Relaxed structures: YCuS2

One point defect at a time was put into YCuS2: Cu vacancy; H interstitial. The perfect cell has 32 atoms. Its lattice was held, and the atoms relaxed.

YCuS2 (P21/c), relaxed in r2SCAN+rVV10:
{"group": "P2_1/c", "cell": {"a": 6.338, "b": 6.972, "c": 6.701, "beta": 97.39}, "sites": [["Cu", "4e", 0.4177, 0.1574, 0.9457], ["S", "4e", 0.0755, 0.2264, 0.9974], ["S", "4e", 0.4092, 0.6141, 0.2195], ["Y", "4e", 0.1931, 0.5492, 0.8026]]}

A neutral Cu vacancy in YCuS2 (P21/c), 32-atom cell, relaxed in r2SCAN:
31
Lattice="5.5194 0 6.6641 -6.3714 6.9888 0.0105 -6.3714 -6.9888 0.0105" pbc="T T T"
S -6.861 -1.609 0.038
S -5.948 1.605 0.014
S -6.865 5.404 0.034
Cu -9.067 -1.096 0.4
Cu -2.728 -0.971 0.375
Y -7.781 -3.874 1.328
Y -7.763 3.15 1.326
S -3.909 -2.652 1.506
S -3.93 4.286 1.482
S -9.248 0.808 1.844
S -2.844 0.78 1.927
Y 0.965 -0.36 2.019
Y -5.409 -0.309 1.98
Cu -4.109 2.401 2.932
Cu -4.102 -4.593 2.964
S -6.323 1.909 3.329
S 0.064 1.899 3.308
S -7.269 -1.915 3.375
S -0.886 -1.894 3.36
Cu -3.13 4.598 3.714
Cu -3.075 -2.452 3.765
Y -8.215 0.349 4.675
Y -1.813 0.361 4.666
S -4.351 -0.834 4.845
S 2.04 -0.819 4.822
S -3.289 -4.291 5.146
S -3.32 2.684 5.171
Y 0.544 -3.127 5.343
Y 0.552 3.766 5.368
Cu -4.539 1.066 6.264
S -0.367 -5.4 6.649

A neutral Cu vacancy in YCuS2 (P21/c), 32-atom cell, relaxed in PBEsol:
31
Lattice="5.4334 0 6.5998 -6.2543 6.9231 -0.0043 -6.2543 -6.9231 -0.0043" pbc="T T T"
S -6.744 -1.58 0.016
S -5.807 1.574 0.008
S -6.749 5.367 0.005
Cu -8.938 -1.12 0.352
Cu -2.702 -0.992 0.35
Y -7.637 -3.826 1.293
Y -7.614 3.126 1.291
S -3.869 -2.652 1.475
S -3.901 4.222 1.451
S -9.03 0.776 1.807
S -2.748 0.75 1.893
Y -5.304 -0.305 1.956
Y 0.952 -0.347 1.997
Cu -3.984 -4.59 2.949
Cu -3.991 2.345 2.912
S -7.141 -1.906 3.31
S -0.869 -1.887 3.31
S -6.19 1.904 3.285
S 0.076 1.896 3.275
Cu -3.104 4.59 3.637
Cu -3.044 -2.4 3.694
Y -8.052 0.345 4.599
Y -1.762 0.349 4.613
S -4.299 -0.8 4.77
S 1.971 -0.779 4.772
S -3.185 -4.229 5.097
S -3.198 2.687 5.108
Y 0.547 -3.104 5.285
Y 0.551 3.733 5.303
Cu -4.401 1.095 6.208
S -0.334 -5.36 6.579

A neutral Cu vacancy in YCuS2 (P21/c), 32-atom cell, relaxed in r2SCAN+rVV10:
31
Lattice="5.489 0 6.6348 -6.3381 6.9723 0.012 -6.3381 -6.9723 0.012" pbc="T T T"
S -6.829 -1.601 0.035
S -5.899 1.593 0.02
S -6.834 5.395 0.029
Cu -9.031 -1.099 0.398
Cu -2.722 -0.972 0.37
Y -7.743 -3.865 1.319
Y -7.719 3.141 1.318
S -3.9 -2.656 1.494
S -3.926 4.27 1.473
S -9.186 0.798 1.844
S -2.819 0.772 1.918
Y 0.959 -0.357 2.013
Y -5.381 -0.312 1.98
Cu -4.079 2.39 2.924
Cu -4.071 -4.588 2.956
S -0.886 -1.894 3.341
S -6.287 1.908 3.322
S 0.066 1.9 3.297
S -7.239 -1.914 3.357
Cu -3.069 -2.442 3.748
Cu -3.128 4.595 3.697
Y -1.799 0.357 4.647
Y -8.173 0.35 4.655
S -4.342 -0.823 4.819
S 2.011 -0.804 4.8
S -3.264 -4.277 5.137
S -3.285 2.687 5.155
Y 0.54 -3.119 5.325
Y 0.546 3.759 5.346
Cu -4.504 1.072 6.242
S -0.361 -5.391 6.626

A neutral H interstitial in YCuS2 (P21/c), 32-atom cell, spin-polarized, relaxed in r2SCAN:
33
Lattice="5.5194 0 6.6641 -6.3714 6.9888 0.0105 -6.3714 -6.9888 0.0105" pbc="T T T"
S -6.815 -1.587 0.013
S -6.885 5.41 0.029
Cu -8.99 -1.032 0.312
Cu -2.704 -1.067 0.425
S -3.939 4.347 1.139
Y -7.794 -3.827 1.282
Y -7.791 3.138 1.35
S -3.96 -2.673 1.486
S -9.26 0.777 1.898
S -2.94 0.897 1.93
Y 0.969 -0.367 1.985
Y -5.424 -0.346 2.032
Cu -4.283 2.628 2.706
Cu -4.125 -4.586 2.947
S -7.402 -1.935 3.346
S -6.361 1.862 3.336
S 0.032 1.892 3.274
S -0.911 -1.907 3.351
H -4.591 3.992 3.524
Cu -3.128 -2.398 3.704
Cu -3.121 4.491 4.042
Y -8.25 0.342 4.672
Y -1.813 0.344 4.662
S -4.387 -0.792 4.754
S 1.97 -0.74 4.873
S -3.292 -4.301 5.168
Y 0.576 -3.169 5.339
Y 0.512 3.826 5.283
S -3.229 2.61 5.424
Cu -4.597 1.055 6.313
Cu 1.859 1.114 6.327
S -0.411 -5.413 6.644
S -0.36 1.584 6.652

A neutral H interstitial in YCuS2 (P21/c), 32-atom cell, spin-polarized, relaxed in PBEsol:
33
Lattice="5.4334 0 6.5998 -6.2543 6.9231 -0.0043 -6.2543 -6.9231 -0.0043" pbc="T T T"
S -6.757 5.365 0.004
Cu -8.876 -1.077 0.258
Cu -2.686 -1.1 0.377
S -3.902 4.257 1.145
Y -7.646 -3.788 1.261
Y -7.639 3.116 1.31
S -3.92 -2.678 1.454
S -9.037 0.745 1.845
S -2.837 0.848 1.904
Y 0.966 -0.362 1.967
Y -5.325 -0.324 1.994
Cu -4.121 2.536 2.795
Cu -4 -4.582 2.925
S 0.052 1.882 3.244
S -7.252 -1.912 3.28
S -0.887 -1.909 3.301
S -6.237 1.864 3.294
H -4.568 4.002 3.433
Cu -3.094 -2.345 3.629
Cu -3.095 4.535 3.922
Y -8.083 0.336 4.606
Y -1.765 0.321 4.601
S -4.329 -0.761 4.692
S 1.896 -0.698 4.822
S -3.184 -4.232 5.107
Y 0.51 3.781 5.217
Y 0.568 -3.144 5.293
S -3.132 2.613 5.288
Cu -4.448 1.088 6.26
Cu 1.873 1.142 6.291
S -0.378 -5.379 6.58
S -1.267 -1.562 6.593
S -0.34 1.56 6.578

A neutral H interstitial in YCuS2 (P21/c), 32-atom cell, spin-polarized, relaxed in r2SCAN+rVV10:
33
Lattice="5.489 0 6.6348 -6.3381 6.9723 0.012 -6.3381 -6.9723 0.012" pbc="T T T"
S -6.85 5.398 0.026
Cu -8.954 -1.037 0.309
Cu -2.697 -1.067 0.423
S -3.924 4.327 1.145
Y -7.75 -3.82 1.28
Y -7.747 3.131 1.345
S -3.951 -2.676 1.475
S -9.196 0.769 1.892
S -2.911 0.883 1.926
Y 0.967 -0.369 1.982
Y -5.401 -0.344 2.025
Cu -4.246 2.606 2.721
Cu -4.093 -4.581 2.937
S -7.363 -1.929 3.327
S -0.911 -1.907 3.332
S -6.328 1.86 3.331
S 0.037 1.89 3.267
H -4.592 3.989 3.502
Cu -3.123 -2.387 3.687
Cu -3.12 4.501 4
Y -1.804 0.34 4.64
S -4.378 -0.785 4.734
Y -8.206 0.341 4.656
S 1.944 -0.729 4.849
S -3.263 -4.282 5.151
Y 0.567 -3.162 5.322
Y 0.504 3.816 5.26
S -3.205 2.613 5.383
Cu -4.56 1.061 6.288
Cu 1.857 1.12 6.304
S -0.405 -5.405 6.624
S -1.294 -1.581 6.644
S -0.358 1.579 6.63
